Relaxed structures: WMo4N5

In WMo4N5, one N atom in 20 (site 3 of 3) was replaced by C, O or P. All runs used one cell of 40 atoms, in which the atoms and the lattice relaxed.

WMo4N5 (P-6m2), relaxed in r2SCAN:
{"group": "P-6m2", "cell": {"a": 2.859, "c": 14.279}, "sites": [["Mo", "2g", 0, 0, 0.0997], ["Mo", "2g", 0, 0, 0.2985], ["N", "1e", "2/3", "1/3", 0], ["N", "2i", "2/3", "1/3", 0.1992], ["N", "2i", "2/3", "1/3", 0.4036], ["W", "1b", 0, 0, 0.5]]}

WMo4N5 (P-6m2), relaxed in PBEsol:
{"group": "P-6m2", "cell": {"a": 2.845, "c": 14.179}, "sites": [["Mo", "2g", 0, 0, 0.0996], ["Mo", "2g", 0, 0, 0.2986], ["N", "1e", "2/3", "1/3", 0], ["N", "2i", "2/3", "1/3", 0.1992], ["N", "2i", "2/3", "1/3", 0.4027], ["W", "1b", 0, 0, 0.5]]}

WMo4N5 (P-6m2), relaxed in HSE06:
{"group": "P-6m2", "cell": {"a": 2.84, "c": 14.168}, "sites": [["Mo", "2g", 0, 0, 0.0996], ["Mo", "2g", 0, 0, 0.2983], ["N", "1e", "2/3", "1/3", 0], ["N", "2i", "2/3", "1/3", 0.199], ["N", "2i", "2/3", "1/3", 0.4028], ["W", "1b", 0, 0, 0.5]]}

C substituting for N (site 3 of 3) in WMo4N5 (P-6m2), 1 in 20, relaxed in r2SCAN:
{"group": "P3m1", "cell": {"a": 5.73, "c": 14.235}, "sites": [["C", "1a", 0, 0, 0.4001], ["Mo", "1c", "2/3", "1/3", 0.0999], ["Mo", "1c", "2/3", "1/3", 0.2987], ["Mo", "1c", "2/3", "1/3", 0.7008], ["Mo", "1c", "2/3", "1/3", 0.9001], ["Mo", "3d", 0.166, 0.332, 0.2995], ["Mo", "3d", 0.1668, 0.3337, 0.9004], ["Mo", "3d", 0.1669, 0.3337, 0.0999], ["Mo", "3d", 0.1675, 0.335, 0.7014], ["N", "1a", 0, 0, 0.1991], ["N", "1a", 0, 0, 0.5959], ["N", "1a", 0, 0, 0.7994], ["N", "1a", 0, 0, 0], ["N", "3d", 0, 0.5, 0.8007], ["N", "3d", 0.0014, 0.5007, 0.4034], ["N", "3d", 0.5001, 0.0002, 0.0007], ["N", "3d", 0.5009, 0.0019, 0.2005], ["N", "3d", 0.5013, 0.0025, 0.5962], ["W", "1c", "2/3", "1/3", 0.4994], ["W", "3d", 0.166, 0.332, 0.4995]]}

C substituting for N (site 3 of 3) in WMo4N5 (P-6m2), 1 in 20, relaxed in PBEsol:
{"group": "P3m1", "cell": {"a": 5.701, "c": 14.143}, "sites": [["C", "1a", 0, 0, 0.3998], ["Mo", "1c", "2/3", "1/3", 0.0998], ["Mo", "1c", "2/3", "1/3", 0.2987], ["Mo", "1c", "2/3", "1/3", 0.701], ["Mo", "1c", "2/3", "1/3", 0.9002], ["Mo", "3d", 0.1665, 0.3329, 0.2993], ["Mo", "3d", 0.1668, 0.3335, 0.9004], ["Mo", "3d", 0.1669, 0.3337, 0.0999], ["Mo", "3d", 0.1672, 0.3345, 0.7014], ["N", "1a", 0, 0, 0.0001], ["N", "1a", 0, 0, 0.1991], ["N", "1a", 0, 0, 0.5967], ["N", "1a", 0, 0, 0.7997], ["N", "3d", 0, 0.5, 0.8007], ["N", "3d", 0.0012, 0.5006, 0.4026], ["N", "3d", 0.5001, 0.0001, 0.0006], ["N", "3d", 0.501, 0.002, 0.2002], ["N", "3d", 0.5012, 0.0024, 0.5971], ["W", "1c", "2/3", "1/3", 0.4996], ["W", "3d", 0.1662, 0.3325, 0.4996]]}

C substituting for N (site 3 of 3) in WMo4N5 (P-6m2), 1 in 20, relaxed in HSE06:
{"group": "P3m1", "cell": {"a": 5.691, "c": 14.128}, "sites": [["C", "1a", 0, 0, 0.3996], ["Mo", "1c", "2/3", "1/3", 0.0996], ["Mo", "1c", "2/3", "1/3", 0.2982], ["Mo", "1c", "2/3", "1/3", 0.7008], ["Mo", "1c", "2/3", "1/3", 0.9], ["Mo", "3d", 0.1663, 0.3326, 0.2992], ["Mo", "3d", 0.167, 0.334, 0.0999], ["Mo", "3d", 0.167, 0.3341, 0.9006], ["Mo", "3d", 0.1683, 0.3367, 0.7018], ["N", "1a", 0, 0, 0.1992], ["N", "1a", 0, 0, 0.5962], ["N", "1a", 0, 0, 0.799], ["N", "1a", 0, 0, 0], ["N", "3d", 0.0016, 0.5008, 0.4027], ["N", "3d", 0.5001, 0.0002, 0.8011], ["N", "3d", 0.5001, 0.0002, 0.0008], ["N", "3d", 0.501, 0.002, 0.2003], ["N", "3d", 0.5015, 0.0029, 0.5967], ["W", "1c", "2/3", "1/3", 0.4992], ["W", "3d", 0.1661, 0.3323, 0.4997]]}

O substituting for N (site 3 of 3) in WMo4N5 (P-6m2), 1 in 20, relaxed in r2SCAN:
{"group": "P3m1", "cell": {"a": 5.725, "c": 14.388}, "sites": [["Mo", "1c", "2/3", "1/3", 0.0955], ["Mo", "1c", "2/3", "1/3", 0.2932], ["Mo", "1c", "2/3", "1/3", 0.7032], ["Mo", "1c", "2/3", "1/3", 0.9007], ["Mo", "3d", 0.1659, 0.3317, 0.098], ["Mo", "3d", 0.1672, 0.3345, 0.8998], ["Mo", "3d", 0.1687, 0.3374, 0.7029], ["Mo", "3d", 0.1874, 0.3748, 0.2957], ["N", "1a", 0, 0, 0.1929], ["N", "1a", 0, 0, 0.5963], ["N", "1a", 0, 0, 0.8006], ["N", "1a", 0, 0, 0.9986], ["N", "3d", 0.0009, 0.5005, 0.5995], ["N", "3d", 0.0016, 0.5008, 0.9987], ["N", "3d", 0.5002, 0.0003, 0.8016], ["N", "3d", 0.5008, 0.0016, 0.4102], ["N", "3d", 0.5041, 0.0083, 0.1915], ["O", "1a", 0, 0, 0.4121], ["W", "1c", "2/3", "1/3", 0.5024], ["W", "3d", 0.1705, 0.341, 0.5036]]}

O substituting for N (site 3 of 3) in WMo4N5 (P-6m2), 1 in 20, relaxed in PBEsol:
{"group": "P3m1", "cell": {"a": 5.691, "c": 14.277}, "sites": [["Mo", "1c", "2/3", "1/3", 0.0967], ["Mo", "1c", "2/3", "1/3", 0.2959], ["Mo", "1c", "2/3", "1/3", 0.7029], ["Mo", "1c", "2/3", "1/3", 0.9009], ["Mo", "3d", 0.1664, 0.3327, 0.0984], ["Mo", "3d", 0.1671, 0.3341, 0.8999], ["Mo", "3d", 0.1681, 0.3361, 0.7024], ["Mo", "3d", 0.1822, 0.3645, 0.2952], ["N", "1a", 0, 0, 0.0001], ["N", "1a", 0, 0, 0.198], ["N", "1a", 0, 0, 0.5976], ["N", "1a", 0, 0, 0.8019], ["N", "3d", 0.0012, 0.5006, 0.5995], ["N", "3d", 0.0014, 0.5007, 0.9986], ["N", "3d", 0.5001, 0.0001, 0.8012], ["N", "3d", 0.5004, 0.0007, 0.4067], ["N", "3d", 0.5033, 0.0067, 0.1929], ["O", "1a", 0, 0, 0.4113], ["W", "1c", "2/3", "1/3", 0.5019], ["W", "3d", 0.1706, 0.3412, 0.5027]]}

O substituting for N (site 3 of 3) in WMo4N5 (P-6m2), 1 in 20, relaxed in HSE06:
{"group": "P3m1", "cell": {"a": 5.691, "c": 14.306}, "sites": [["Mo", "1c", "2/3", "1/3", 0.0936], ["Mo", "1c", "2/3", "1/3", 0.2887], ["Mo", "1c", "2/3", "1/3", 0.6997], ["Mo", "1c", "2/3", "1/3", 0.8983], ["Mo", "3d", 0.1662, 0.3324, 0.0981], ["Mo", "3d", 0.169, 0.3381, 0.9006], ["Mo", "3d", 0.1711, 0.3422, 0.7043], ["Mo", "3d", 0.1896, 0.3793, 0.2966], ["N", "1a", 0, 0, 0.1908], ["N", "1a", 0, 0, 0.5943], ["N", "1a", 0, 0, 0.795], ["N", "1a", 0, 0, 0.9954], ["N", "3d", 0.0016, 0.5008, 0.9996], ["N", "3d", 0.5001, 0.0002, 0.4111], ["N", "3d", 0.5006, 0.0013, 0.6011], ["N", "3d", 0.5007, 0.0014, 0.8042], ["N", "3d", 0.5046, 0.0092, 0.1904], ["O", "1a", 0, 0, 0.4118], ["W", "1c", "2/3", "1/3", 0.501], ["W", "3d", 0.1708, 0.3417, 0.5045]]}

P substituting for N (site 3 of 3) in WMo4N5 (P-6m2), 1 in 20, relaxed in r2SCAN:
{"group": "P3m1", "cell": {"a": 5.771, "c": 14.383}, "sites": [["Mo", "1c", "2/3", "1/3", 0.0976], ["Mo", "1c", "2/3", "1/3", 0.2969], ["Mo", "1c", "2/3", "1/3", 0.7033], ["Mo", "1c", "2/3", "1/3", 0.9009], ["Mo", "3d", 0.1674, 0.3347, 0.0964], ["Mo", "3d", 0.1678, 0.3356, 0.7035], ["Mo", "3d", 0.1684, 0.3368, 0.8993], ["Mo", "3d", 0.1816, 0.3633, 0.2923], ["N", "1a", 0, 0, 0.1843], ["N", "1a", 0, 0, 0.5973], ["N", "1a", 0, 0, 0.796], ["N", "1a", 0, 0, 0.9935], ["N", "3d", 0.0007, 0.5003, 0.9998], ["N", "3d", 0.5006, 0.0012, 0.8032], ["N", "3d", 0.5008, 0.0016, 0.4119], ["N", "3d", 0.5028, 0.0057, 0.6036], ["N", "3d", 0.504, 0.008, 0.1946], ["P", "1a", 0, 0, 0.3935], ["W", "1c", "2/3", "1/3", 0.5049], ["W", "3d", 0.1713, 0.3426, 0.5059]]}

P substituting for N (site 3 of 3) in WMo4N5 (P-6m2), 1 in 20, relaxed in PBEsol:
{"group": "P3m1", "cell": {"a": 5.738, "c": 14.285}, "sites": [["Mo", "1c", "2/3", "1/3", 0.0976], ["Mo", "1c", "2/3", "1/3", 0.297], ["Mo", "1c", "2/3", "1/3", 0.7032], ["Mo", "1c", "2/3", "1/3", 0.9008], ["Mo", "3d", 0.1673, 0.3346, 0.0968], ["Mo", "3d", 0.1675, 0.335, 0.7034], ["Mo", "3d", 0.1679, 0.3357, 0.8997], ["Mo", "3d", 0.1802, 0.3603, 0.2924], ["N", "1a", 0, 0, 0.187], ["N", "1a", 0, 0, 0.5989], ["N", "1a", 0, 0, 0.798], ["N", "1a", 0, 0, 0.9953], ["N", "3d", 0.0008, 0.5004, 0.9996], ["N", "3d", 0.5001, 0.0002, 0.4092], ["N", "3d", 0.5003, 0.0005, 0.8028], ["N", "3d", 0.5031, 0.0062, 0.6035], ["N", "3d", 0.5041, 0.0082, 0.1948], ["P", "1a", 0, 0, 0.3942], ["W", "1c", "2/3", "1/3", 0.5037], ["W", "3d", 0.172, 0.3441, 0.5059]]}

P substituting for N (site 3 of 3) in WMo4N5 (P-6m2), 1 in 20, relaxed in HSE06:
{"group": "P3m1", "cell": {"a": 5.732, "c": 14.297}, "sites": [["Mo", "1c", "2/3", "1/3", 0.0972], ["Mo", "1c", "2/3", "1/3", 0.2967], ["Mo", "1c", "2/3", "1/3", 0.7026], ["Mo", "1c", "2/3", "1/3", 0.9004], ["Mo", "3d", 0.1683, 0.3365, 0.0965], ["Mo", "3d", 0.1694, 0.3387, 0.7041], ["Mo", "3d", 0.17, 0.34, 0.8995], ["Mo", "3d", 0.1831, 0.3662, 0.292], ["N", "1a", 0, 0, 0.1828], ["N", "1a", 0, 0, 0.5959], ["N", "1a", 0, 0, 0.7929], ["N", "1a", 0, 0, 0.9913], ["N", "3d", 0.0003, 0.5001, 0.0007], ["N", "3d", 0.5013, 0.0026, 0.4118], ["N", "3d", 0.5017, 0.0034, 0.8048], ["N", "3d", 0.5029, 0.0058, 0.6048], ["N", "3d", 0.5047, 0.0094, 0.1939], ["P", "1a", 0, 0, 0.3925], ["W", "1c", "2/3", "1/3", 0.5049], ["W", "3d", 0.1711, 0.3421, 0.5061]]}
